Relaxed structures from a DFT study of Pt on C's site in SiC (F-43m)

They can include metastable forms and reference structures, such as a clean host or a free molecule. Learned potentials proposed many of the starting structures, and made any amorphous part.

A periodic cell (C35PtSi36, charge +2), relaxed in HSE06:
72
Lattice="0 -4.3567 8.7134 8.7134 0 4.3567 -4.3567 8.7134 0" pbc="T T T"
Pt 1.087 1.083 1.087
C -1.126 3.306 1.083
Si -2.217 4.39 2.191
Si 0.033 6.49 2.183
Si 2.383 -0.204 2.381
Si -0.197 2.377 2.374
C 1.082 -1.128 3.308
C -1.12 1.087 3.306
C 3.31 1.093 3.302
C 1.1 3.301 3.3
C -1.09 5.441 3.278
C 3.266 5.434 3.263
C 1.092 7.61 3.265
Si 2.154 6.491 4.347
Si 0.002 0.004 4.378
Si 4.399 -0.009 4.388
Si 2.184 2.184 4.37
Si 6.519 2.179 4.359
Si -0.009 4.375 4.393
Si 4.355 4.351 4.354
Si -2.172 6.5 4.399
C 3.279 -1.091 5.447
C 1.087 1.105 5.434
C 3.273 3.267 5.445
C 1.101 5.437 5.449
C 5.43 5.455 5.443
C 5.46 1.094 5.461
C -1.094 3.267 5.453
C -3.275 5.428 5.46
C 3.231 7.589 5.452
Si -0.003 -2.181 6.517
Si 2.191 0.038 6.499
Si 6.529 0.006 6.539
Si -0.002 2.181 6.539
Si 4.36 2.187 6.537
Si 2.187 4.348 6.54
Si -2.186 4.35 6.529
Si 0.041 6.543 6.512
Si 4.351 6.52 6.538
C 1.083 -1.054 7.582
C 5.454 -1.088 7.621
C -1.09 1.087 7.622
C 3.275 1.091 7.617
C -3.267 3.224 7.593
C 1.09 3.262 7.621
C 5.442 3.272 7.631
C -1.056 5.437 7.587
C 3.266 5.443 7.627
Si 2.375 -1.983 8.512
Si 6.54 -2.177 8.709
Si 0.002 0.015 8.71
Si 4.389 0.026 8.697
Si -2.183 2.156 8.714
Si 2.18 2.173 8.703
Si 6.504 2.193 8.75
Si 0.015 4.351 8.706
Si 4.346 4.353 8.715
C 5.436 -3.268 9.784
C 3.308 -1.062 9.806
C 7.623 -1.09 9.802
C 1.104 1.07 9.794
C 5.447 1.083 9.811
C -1.053 3.224 9.794
C 3.26 3.257 9.798
Si 4.38 -2.182 10.887
Si 2.184 0.003 10.885
Si 6.539 -0.005 10.897
Si 4.342 2.139 10.859
Si 2.144 4.342 10.852
C 7.583 -3.263 11.943
C 5.447 -1.091 11.981
Si 4.152 4.153 12.868

A periodic cell (C35PtSi36, charge +1, net moment 1 μB), relaxed in HSE06:
72
Lattice="0 -4.3567 8.7134 8.7134 0 4.3567 -4.3567 8.7134 0" pbc="T T T"
C -1.139 3.332 1.064
Pt 0.957 1.256 1.238
Si -2.218 4.407 2.193
Si 0.036 6.51 2.184
Si 2.346 -0.149 2.307
Si -0.357 2.537 2.545
C 1.096 -1.111 3.297
C -1.146 1.066 3.341
C 3.314 1.093 3.295
C 1.132 3.324 3.323
C 3.273 5.444 3.269
C -1.08 5.455 3.277
C 1.102 7.62 3.268
Si 0.01 0.002 4.376
Si 4.398 -0.004 4.381
Si 2.198 2.184 4.37
Si 6.53 2.183 4.358
Si 0.001 4.394 4.403
Si 4.362 4.359 4.357
Si -2.163 6.522 4.389
Si 2.173 6.516 4.352
C 1.097 1.106 5.437
C 3.283 3.271 5.449
C 5.429 5.475 5.441
C 3.248 7.609 5.45
C 3.287 -1.085 5.45
C 5.466 1.099 5.463
C -1.082 3.271 5.46
C -3.26 5.438 5.459
C 1.118 5.461 5.458
Si 0.008 -2.176 6.526
Si 4.399 -2.162 6.523
Si 2.199 0.031 6.512
Si 6.536 0.005 6.544
Si 0.008 2.187 6.542
Si 4.366 2.192 6.543
Si -2.169 4.355 6.537
Si 2.198 4.359 6.542
Si 4.353 6.541 6.541
C 1.098 -1.061 7.59
C 5.457 -1.081 7.629
C -1.077 1.092 7.623
C 3.282 1.094 7.622
C -3.257 3.238 7.599
C 1.106 3.266 7.622
C 5.443 3.278 7.635
C -1.034 5.439 7.581
C 3.275 5.454 7.631
Si 2.354 -2.049 8.55
Si 6.548 -2.168 8.713
Si 0.014 0.016 8.708
Si 4.388 0.023 8.706
Si -2.17 2.17 8.712
Si 2.192 2.179 8.709
Si 0.025 4.354 8.704
Si 4.354 4.361 8.72
Si 6.499 2.196 8.766
C 5.449 -3.264 9.79
C 3.313 -1.068 9.807
C 7.633 -1.086 9.81
C 1.112 1.075 9.8
C 5.439 1.087 9.83
C -1.041 3.231 9.792
C 3.27 3.265 9.805
Si 4.384 -2.176 10.89
Si 2.2 0.006 10.888
Si 6.546 0 10.902
Si 4.35 2.158 10.88
Si 2.164 4.352 10.868
C 7.604 -3.261 11.954
C 5.453 -1.087 11.985
Si 4.238 4.215 12.924

A periodic cell (C35PtSi36), relaxed in HSE06:
72
Lattice="0 -4.3567 8.7134 8.7134 0 4.3567 -4.3567 8.7134 0" pbc="T T T"
C -1.126 3.315 1.026
Pt 0.868 1.351 1.33
Si -2.191 4.378 2.205
Si 0.032 6.518 2.177
Si 2.31 -0.115 2.265
Si -0.474 2.651 2.661
C 1.103 -1.116 3.286
C -1.14 1.028 3.331
C 3.321 1.079 3.285
C 1.169 3.303 3.305
C 3.282 5.44 3.264
C -1.076 5.474 3.269
C 1.11 7.613 3.261
Si 6.539 2.175 4.343
Si 2.179 6.51 4.348
Si 0.013 -0.011 4.365
Si 4.402 -0.014 4.372
Si -2.189 2.206 4.385
Si 2.211 2.174 4.358
Si -0.014 4.364 4.373
Si 4.371 4.354 4.353
Si -2.156 6.528 4.377
C 3.293 -1.09 5.448
C 1.103 1.098 5.431
C 3.29 3.264 5.443
C 1.112 5.449 5.447
C 5.442 5.461 5.441
C 3.254 7.598 5.438
C 5.473 1.091 5.455
C -1.077 3.266 5.484
C -3.253 5.434 5.451
Si 0.013 -2.183 6.524
Si 2.205 0.018 6.51
Si 6.545 -0.012 6.536
Si 0.014 2.183 6.541
Si 4.368 2.186 6.538
Si -2.164 4.35 6.544
Si 2.2 4.354 6.531
Si 0.038 6.54 6.523
Si 4.361 6.535 6.534
C 1.108 -1.071 7.582
C 5.456 -1.09 7.622
C -1.071 1.088 7.618
C 3.286 1.086 7.617
C -3.258 3.246 7.61
C 1.116 3.261 7.619
C 5.422 3.272 7.63
C -1.039 5.441 7.589
C 3.277 5.451 7.624
Si 2.318 -2.088 8.588
Si 6.551 -2.171 8.707
Si 0.019 0.004 8.695
Si 4.396 0.018 8.702
Si -2.166 2.166 8.708
Si 2.199 2.173 8.705
Si 0.027 4.349 8.696
Si 4.354 4.356 8.713
C 5.456 -3.272 9.786
C 3.321 -1.074 9.796
C 7.637 -1.095 9.808
C 1.113 1.072 9.796
C 5.45 1.094 9.823
C -1.048 3.24 9.784
C 3.274 3.259 9.802
Si 4.385 -2.181 10.884
Si 2.212 -0.002 10.882
Si 6.55 0 10.895
Si 4.361 2.162 10.884
Si 2.174 4.344 10.868
C 7.614 -3.274 11.947
C 5.456 -1.094 11.976
Si 4.279 4.251 12.964

A periodic cell (C35PtSi36, charge -2), relaxed in HSE06:
72
Lattice="0 -4.3567 8.7134 8.7134 0 4.3567 -4.3567 8.7134 0" pbc="T T T"
C -1.12 3.28 1.098
Si 2.188 4.348 2.189
Si -2.199 4.364 2.188
Si 0.011 6.483 2.188
Si 2.286 -0.079 2.298
Si -0.087 2.226 2.267
C 1.082 -1.116 3.292
C -1.1 1.077 3.303
C 3.314 1.073 3.336
C 1.093 3.276 3.294
C -1.096 5.422 3.275
C 3.268 5.43 3.267
C 1.087 7.595 3.265
Si 4.166 8.583 4.236
Si 0.001 -0.004 4.374
Si 4.383 -0.017 4.389
Si -2.175 2.168 4.373
Si 2.187 2.169 4.37
Si 6.534 2.161 4.36
Si -0.012 4.359 4.383
Si 4.354 4.35 4.354
Si -2.178 6.501 4.373
Si 2.164 6.486 4.351
C 3.269 -1.108 5.423
C 1.09 1.091 5.441
C -1.094 3.255 5.448
C 3.274 3.263 5.446
C 1.095 5.431 5.44
C 5.43 5.439 5.449
C 3.222 7.562 5.448
C 5.468 1.075 5.46
C -3.28 5.422 5.456
Si -0.023 -2.206 6.536
Si 2.209 0.004 6.523
Si 6.559 -0.003 6.541
Si -0.005 2.168 6.539
Si 4.362 2.171 6.535
Si -2.194 4.331 6.537
Si 2.181 4.353 6.536
Si 0.015 6.531 6.524
Si 4.343 6.517 6.536
C 1.032 -1.071 7.594
C 5.484 -1.1 7.618
C -1.092 1.085 7.631
C 3.276 1.104 7.619
C -3.288 3.219 7.603
C 1.09 3.253 7.626
C 5.451 3.256 7.631
C -1.05 5.37 7.563
C 3.266 5.428 7.629
Si 2.658 -1.733 8.302
Si 6.536 -2.193 8.709
Si -0.012 0.001 8.723
Si 4.404 0.034 8.684
Si -2.19 2.162 8.718
Si 2.183 2.164 8.702
Si -0.018 4.333 8.712
Si 4.349 4.342 8.712
Pt 1.296 -3.1 9.507
C 5.413 -3.28 9.78
C 7.619 -1.105 9.806
C 1.105 1.061 9.803
C 5.47 1.095 9.806
C -1.071 3.212 9.818
C 3.259 3.248 9.797
C 3.365 -1.005 9.862
Si 2.133 4.332 10.849
Si 4.357 -2.195 10.901
Si 6.539 -0.003 10.897
Si 4.346 2.137 10.868
C 7.534 -3.293 11.913
C 5.454 -1.099 11.988

A periodic cell (C35PtSi36, charge -1, net moment 1 μB), relaxed in HSE06:
72
Lattice="0 -4.3567 8.7134 8.7134 0 4.3567 -4.3567 8.7134 0" pbc="T T T"
C -1.134 3.289 1.103
Si -2.209 4.372 2.197
Si 2.175 4.352 2.196
Si 0.008 6.495 2.195
Si 2.269 -0.1 2.304
Si -0.119 2.253 2.292
C 1.068 -1.115 3.3
C -1.119 1.084 3.312
C 3.295 1.08 3.321
C 1.083 3.283 3.302
C -1.102 5.431 3.282
C 3.261 5.437 3.273
C 1.085 7.605 3.272
Si 4.21 8.605 4.268
Si -0.011 0 4.381
Si 4.373 -0.012 4.384
Si 2.176 2.178 4.373
Si 6.52 2.171 4.37
Si -0.017 4.366 4.391
Si 4.345 4.354 4.361
Si -2.184 6.51 4.381
Si 2.164 6.503 4.358
C 3.263 -1.098 5.423
C 1.08 1.1 5.443
C 3.266 3.267 5.45
C 1.097 5.442 5.445
C 5.452 1.082 5.466
C -1.101 3.26 5.453
C -3.283 5.429 5.465
C 5.422 5.447 5.455
C 3.232 7.59 5.454
Si -0.028 -2.194 6.537
Si 4.371 -2.168 6.526
Si 2.202 0.018 6.521
Si 6.543 0.001 6.549
Si -0.011 2.176 6.545
Si 4.352 2.184 6.542
Si -2.195 4.335 6.541
Si 2.174 4.353 6.543
Si 4.335 6.522 6.545
C 1.02 -1.057 7.591
C 5.479 -1.096 7.627
C -1.101 1.09 7.635
C 3.267 1.114 7.626
C -3.292 3.231 7.614
C 1.084 3.257 7.632
C 5.441 3.265 7.639
C -1.048 5.374 7.571
C 3.259 5.433 7.636
Si 2.658 -1.711 8.255
Si 6.533 -2.185 8.716
Si -0.021 0.007 8.728
Si 4.38 0.02 8.69
Si -2.194 2.166 8.724
Si 2.177 2.174 8.711
Si 6.521 2.178 8.74
Si -0.013 4.335 8.719
Si 4.342 4.347 8.723
Pt 1.317 -3.038 9.55
C 5.418 -3.275 9.794
C 7.61 -1.098 9.813
C 1.096 1.068 9.807
C 5.448 1.095 9.816
C -1.077 3.22 9.821
C 3.253 3.257 9.808
C 3.327 -1.038 9.869
Si 4.357 -2.191 10.909
Si 6.528 -0.001 10.902
Si 4.339 2.149 10.878
Si 2.141 4.341 10.87
C 7.559 -3.281 11.949
C 5.444 -1.094 11.994

A periodic cell (C35PtSi36, charge +2), relaxed in DD-RSH-CAM:
72
Lattice="0 -4.3567 8.7134 8.7134 0 4.3567 -4.3567 8.7134 0" pbc="T T T"
Pt 1.087 1.083 1.087
C -1.126 3.305 1.082
Si -2.217 4.39 2.191
Si 0.033 6.491 2.183
Si 2.383 -0.205 2.381
Si -0.197 2.377 2.374
C 1.081 -1.128 3.308
C -1.12 1.086 3.306
C 3.31 1.093 3.302
C 1.101 3.301 3.299
C -1.09 5.441 3.278
C 3.266 5.434 3.263
C 1.092 7.61 3.265
Si 2.154 6.491 4.347
Si 0.002 0.004 4.378
Si 4.399 -0.009 4.388
Si 2.184 2.183 4.37
Si 6.519 2.179 4.359
Si -0.009 4.375 4.393
Si 4.355 4.351 4.354
Si -2.172 6.5 4.399
C 3.278 -1.091 5.447
C 1.087 1.105 5.434
C 3.273 3.267 5.445
C 1.101 5.437 5.449
C 5.43 5.455 5.443
C 5.46 1.094 5.461
C -1.094 3.266 5.453
C -3.275 5.428 5.46
C 3.231 7.589 5.452
Si -0.003 -2.182 6.517
Si 2.191 0.037 6.499
Si 6.529 0.006 6.539
Si -0.002 2.181 6.539
Si 4.36 2.187 6.537
Si 2.187 4.349 6.54
Si -2.186 4.35 6.529
Si 0.041 6.543 6.511
Si 4.351 6.52 6.537
C 1.082 -1.055 7.583
C 5.454 -1.088 7.621
C -1.09 1.087 7.622
C 3.274 1.091 7.617
C -3.267 3.224 7.593
C 1.09 3.262 7.62
C 5.441 3.272 7.631
C -1.056 5.436 7.587
C 3.266 5.443 7.627
Si 2.374 -1.984 8.513
Si 6.54 -2.177 8.709
Si 0.002 0.015 8.71
Si 4.389 0.026 8.697
Si -2.183 2.156 8.715
Si 2.18 2.174 8.703
Si 6.504 2.193 8.75
Si 0.015 4.352 8.706
Si 4.346 4.353 8.715
C 5.437 -3.268 9.784
C 3.308 -1.062 9.806
C 7.623 -1.09 9.802
C 1.104 1.07 9.794
C 5.447 1.083 9.811
C -1.053 3.224 9.793
C 3.261 3.257 9.798
Si 4.38 -2.182 10.887
Si 2.184 0.003 10.885
Si 6.539 -0.005 10.897
Si 4.342 2.139 10.859
Si 2.144 4.343 10.852
C 7.583 -3.263 11.944
C 5.447 -1.091 11.981
Si 4.152 4.154 12.868

A periodic cell (C35PtSi36, charge +1, net moment 1 μB), relaxed in DD-RSH-CAM:
72
Lattice="0 -4.3567 8.7134 8.7134 0 4.3567 -4.3567 8.7134 0" pbc="T T T"
C -1.138 3.33 1.063
Pt 0.963 1.249 1.233
Si -2.216 4.405 2.194
Si 0.035 6.511 2.185
Si 2.347 -0.15 2.31
Si -0.355 2.536 2.544
C 1.095 -1.111 3.297
C -1.144 1.066 3.339
C 3.313 1.094 3.295
C 1.133 3.322 3.321
C 3.273 5.445 3.269
C -1.08 5.455 3.276
C 1.102 7.62 3.268
Si 0.01 0.002 4.376
Si 4.397 -0.004 4.382
Si 2.198 2.184 4.371
Si 6.529 2.182 4.358
Si 0.001 4.393 4.402
Si 4.362 4.359 4.357
Si -2.162 6.522 4.388
Si 2.173 6.516 4.352
C 1.096 1.106 5.438
C 3.283 3.271 5.449
C 5.429 5.473 5.442
C 3.286 -1.085 5.451
C 5.465 1.099 5.463
C -1.081 3.271 5.46
C -3.26 5.438 5.458
C 1.117 5.46 5.458
C 3.247 7.609 5.45
Si 0.008 -2.176 6.525
Si 4.398 -2.162 6.524
Si 2.199 0.031 6.513
Si 6.535 0.005 6.544
Si 0.008 2.188 6.543
Si 4.365 2.192 6.544
Si -2.169 4.355 6.537
Si 2.198 4.359 6.542
Si 4.354 6.54 6.541
C 1.096 -1.061 7.591
C 5.456 -1.081 7.629
C -1.078 1.092 7.624
C 3.281 1.094 7.623
C -3.257 3.24 7.6
C 1.106 3.266 7.622
C 5.442 3.277 7.634
C -1.035 5.439 7.582
C 3.275 5.454 7.631
Si 2.354 -2.045 8.55
Si 6.548 -2.167 8.713
Si 0.014 0.016 8.708
Si 4.388 0.023 8.706
Si -2.171 2.17 8.712
Si 2.192 2.18 8.709
Si 0.026 4.355 8.704
Si 4.354 4.361 8.719
Si 6.5 2.197 8.764
C 5.45 -3.264 9.79
C 3.313 -1.068 9.809
C 7.633 -1.086 9.81
C 1.112 1.077 9.801
C 5.44 1.088 9.83
C -1.042 3.233 9.791
C 3.27 3.266 9.805
Si 4.384 -2.176 10.891
Si 2.199 0.007 10.888
Si 6.546 0.001 10.903
Si 4.35 2.159 10.881
Si 2.164 4.352 10.868
C 7.605 -3.26 11.954
C 5.453 -1.087 11.986
Si 4.236 4.214 12.924

A periodic cell (C35PtSi36), relaxed in DD-RSH-CAM:
72
Lattice="0 -4.3567 8.7134 8.7134 0 4.3567 -4.3567 8.7134 0" pbc="T T T"
C -1.126 3.315 1.027
Pt 0.876 1.341 1.323
Si -2.192 4.379 2.205
Si 0.032 6.519 2.178
Si 2.313 -0.118 2.268
Si -0.468 2.646 2.655
C 1.102 -1.115 3.286
C -1.14 1.029 3.33
C 3.32 1.08 3.285
C 1.168 3.303 3.305
C 3.281 5.44 3.264
C -1.076 5.474 3.269
C 1.11 7.613 3.261
Si 6.539 2.175 4.344
Si 2.179 6.51 4.348
Si 0.013 -0.011 4.365
Si 4.401 -0.014 4.372
Si -2.189 2.207 4.385
Si 2.21 2.175 4.359
Si -0.014 4.365 4.374
Si 4.37 4.353 4.353
Si -2.156 6.528 4.376
C 3.292 -1.09 5.449
C 1.102 1.098 5.432
C 3.289 3.264 5.443
C 1.112 5.449 5.446
C 5.442 5.461 5.442
C 3.254 7.599 5.439
C 5.472 1.091 5.456
C -1.077 3.265 5.483
C -3.253 5.434 5.45
Si 0.013 -2.183 6.525
Si 2.205 0.018 6.511
Si 6.544 -0.012 6.537
Si 0.013 2.184 6.542
Si 4.367 2.186 6.539
Si -2.164 4.35 6.544
Si 2.2 4.354 6.532
Si 0.038 6.541 6.523
Si 4.36 6.535 6.534
C 1.107 -1.071 7.583
C 5.456 -1.089 7.622
C -1.071 1.088 7.618
C 3.285 1.086 7.617
C -3.258 3.245 7.609
C 1.116 3.261 7.619
C 5.422 3.271 7.63
C -1.039 5.44 7.588
C 3.277 5.451 7.624
Si 2.321 -2.086 8.586
Si 6.552 -2.17 8.707
Si 0.018 0.004 8.695
Si 4.396 0.017 8.702
Si -2.166 2.166 8.708
Si 2.199 2.173 8.705
Si 0.027 4.35 8.696
Si 4.353 4.356 8.712
C 5.456 -3.271 9.787
C 3.321 -1.074 9.797
C 7.637 -1.095 9.809
C 1.113 1.072 9.796
C 5.451 1.094 9.823
C -1.048 3.239 9.784
C 3.274 3.259 9.803
Si 4.385 -2.181 10.885
Si 2.211 -0.002 10.883
Si 6.55 0 10.896
Si 4.36 2.161 10.884
Si 2.174 4.344 10.868
C 7.614 -3.273 11.948
C 5.455 -1.094 11.976
Si 4.277 4.248 12.961

A periodic cell (C35PtSi36, charge -2), relaxed in DD-RSH-CAM:
72
Lattice="0 -4.3567 8.7134 8.7134 0 4.3567 -4.3567 8.7134 0" pbc="T T T"
C -1.121 3.281 1.097
Si 2.188 4.349 2.188
Si -2.2 4.365 2.188
Si 0.013 6.483 2.187
Si 2.286 -0.089 2.3
Si -0.098 2.232 2.273
C 1.079 -1.118 3.293
C -1.104 1.076 3.305
C 3.31 1.072 3.328
C 1.093 3.275 3.293
C -1.096 5.422 3.274
C 3.269 5.429 3.266
C 1.089 7.596 3.265
Si 4.175 8.585 4.242
Si -0.002 -0.004 4.375
Si 4.381 -0.016 4.386
Si -2.177 2.167 4.376
Si 2.187 2.168 4.37
Si 6.533 2.16 4.362
Si 4.353 4.35 4.355
Si -0.013 4.361 4.384
Si -2.177 6.5 4.374
Si 2.166 6.487 4.351
C 3.269 -1.107 5.422
C 1.089 1.091 5.44
C -1.094 3.255 5.447
C 3.274 3.261 5.445
C 1.098 5.432 5.439
C 5.43 5.438 5.448
C 3.226 7.566 5.448
C 5.465 1.075 5.459
C -3.279 5.422 5.456
Si -0.023 -2.206 6.532
Si 2.21 0.008 6.519
Si 6.557 -0.002 6.54
Si -0.005 2.168 6.538
Si 4.36 2.17 6.535
Si -2.191 4.333 6.534
Si 2.182 4.353 6.535
Si 0.017 6.531 6.52
Si 4.342 6.513 6.536
C 1.03 -1.069 7.591
C 5.483 -1.101 7.618
C -1.093 1.085 7.63
C 3.275 1.103 7.62
C -3.286 3.223 7.605
C 1.091 3.253 7.625
C 5.45 3.255 7.631
C -1.048 5.371 7.562
C 3.266 5.427 7.628
Si 2.654 -1.734 8.293
Si 6.538 -2.194 8.709
Si -0.013 0.003 8.723
Si 4.4 0.032 8.685
Si -2.188 2.16 8.719
Si 2.185 2.165 8.703
Si -0.015 4.335 8.712
Si 4.349 4.343 8.713
Pt 1.297 -3.092 9.524
C 5.416 -3.28 9.781
C 7.619 -1.105 9.806
C 1.105 1.061 9.802
C 5.466 1.093 9.807
C -1.071 3.213 9.816
C 3.26 3.249 9.798
C 3.357 -1.015 9.859
Si 4.359 -2.196 10.9
Si 6.539 -0.003 10.896
Si 4.346 2.138 10.868
Si 2.138 4.334 10.852
C 7.544 -3.292 11.92
C 5.455 -1.1 11.988

A periodic cell (C35PtSi36, charge -1, net moment 1 μB), relaxed in DD-RSH-CAM:
72
Lattice="0 -4.3567 8.7134 8.7134 0 4.3567 -4.3567 8.7134 0" pbc="T T T"
C -1.134 3.289 1.102
Si -2.209 4.373 2.197
Si 2.176 4.353 2.195
Si 0.008 6.496 2.194
Si 2.268 -0.105 2.305
Si -0.124 2.256 2.297
C 1.067 -1.116 3.3
C -1.121 1.083 3.313
C 3.292 1.08 3.316
C 1.084 3.284 3.301
C -1.102 5.432 3.281
C 3.261 5.437 3.273
C 1.086 7.606 3.271
Si 4.213 8.603 4.269
Si -0.013 0 4.382
Si 4.372 -0.012 4.381
Si 2.176 2.178 4.372
Si 6.52 2.17 4.371
Si -0.018 4.367 4.391
Si 4.345 4.353 4.361
Si -2.183 6.509 4.381
Si 2.164 6.503 4.357
C 3.263 -1.098 5.423
C 1.079 1.1 5.442
C 3.266 3.266 5.449
C 1.098 5.442 5.444
C 5.449 1.082 5.466
C -1.1 3.261 5.453
C -3.282 5.429 5.465
C 5.423 5.447 5.455
C 3.233 7.591 5.454
Si -0.027 -2.194 6.535
Si 4.373 -2.167 6.524
Si 2.202 0.02 6.519
Si 6.541 0.001 6.548
Si -0.012 2.177 6.545
Si 4.351 2.184 6.543
Si -2.194 4.336 6.54
Si 2.175 4.353 6.542
Si 4.335 6.521 6.544
C 1.019 -1.057 7.59
C 5.479 -1.096 7.628
C -1.101 1.09 7.635
C 3.267 1.113 7.627
C -3.29 3.233 7.614
C 1.084 3.257 7.631
C 5.441 3.264 7.638
C -1.048 5.375 7.572
C 3.259 5.432 7.635
Si 2.653 -1.713 8.255
Si 6.534 -2.186 8.716
Si -0.021 0.008 8.728
Si 4.379 0.02 8.691
Si -2.193 2.165 8.724
Si 2.178 2.175 8.712
Si 6.52 2.178 8.742
Si -0.011 4.336 8.719
Si 4.342 4.347 8.722
Pt 1.311 -3.038 9.56
C 5.421 -3.275 9.794
C 7.61 -1.098 9.813
C 1.096 1.069 9.807
C 5.446 1.094 9.817
C -1.078 3.222 9.82
C 3.254 3.257 9.809
C 3.324 -1.042 9.868
Si 4.359 -2.191 10.908
Si 6.529 -0.001 10.902
Si 4.339 2.149 10.878
Si 2.143 4.342 10.871
C 7.564 -3.281 11.953
C 5.445 -1.095 11.994

A periodic cell (C35PtSi36, charge +1, atomic moments summing to 0.4 μB), relaxed in r2SCAN:
72
Lattice="0 -4.3567 8.7134 8.7134 0 4.3567 -4.3567 8.7134 0" pbc="T T T"
C -1.123 3.303 1.07
Pt 1.248 0.92 1.252
Si -2.205 4.378 2.176
Si 0.033 6.495 2.182
Si -0.147 2.327 2.292
Si 2.572 -0.39 2.553
C 1.05 -1.142 3.311
C -1.118 1.092 3.291
C 3.329 1.125 3.31
C 1.097 3.295 3.283
C -1.089 5.428 3.265
C 3.269 5.431 3.254
C 1.109 7.61 3.255
Si 6.527 2.18 4.348
Si 4.357 4.35 4.343
Si 2.166 6.499 4.338
Si -0.006 0.006 4.364
Si 4.4 -0.02 4.377
Si 2.181 2.187 4.358
Si -0.005 4.367 4.371
Si -2.159 6.503 4.387
C 1.092 1.097 5.426
C -1.09 3.269 5.444
C 3.274 3.267 5.439
C 1.099 5.44 5.438
C 5.435 5.455 5.434
C 3.237 7.595 5.437
C 3.28 -1.091 5.453
C 5.466 1.092 5.452
C -3.271 5.429 5.451
Si -0.001 -2.18 6.514
Si 2.191 0.025 6.505
Si 6.537 0.003 6.531
Si 0 2.18 6.526
Si 4.365 2.183 6.529
Si -2.184 4.35 6.523
Si 2.185 4.35 6.529
Si 0.032 6.541 6.515
Si 4.345 6.521 6.525
C 1.08 -1.06 7.579
C 5.456 -1.088 7.613
C -1.086 1.086 7.609
C 3.277 1.09 7.608
C -3.274 3.234 7.587
C 1.096 3.259 7.609
C 5.442 3.274 7.62
C -1.062 5.441 7.582
C 3.265 5.439 7.618
Si 2.298 -2.041 8.56
Si 6.54 -2.178 8.7
Si 0 0.011 8.701
Si 4.383 0.018 8.691
Si -2.184 2.161 8.693
Si 2.183 2.169 8.697
Si 6.513 2.193 8.73
Si 0.015 4.353 8.686
Si 4.351 4.353 8.708
C -1.034 3.208 9.748
C 5.439 -3.273 9.779
C 3.304 -1.069 9.79
C 7.62 -1.091 9.794
C 1.106 1.066 9.79
C 5.446 1.089 9.8
C 3.26 3.258 9.787
Si 4.379 -2.175 10.875
Si 2.188 -0.004 10.876
Si 6.538 -0.001 10.885
Si 4.343 2.149 10.859
Si 2.159 4.345 10.854
C 7.59 -3.261 11.936
C 5.452 -1.09 11.97
Si 4.208 4.233 12.915
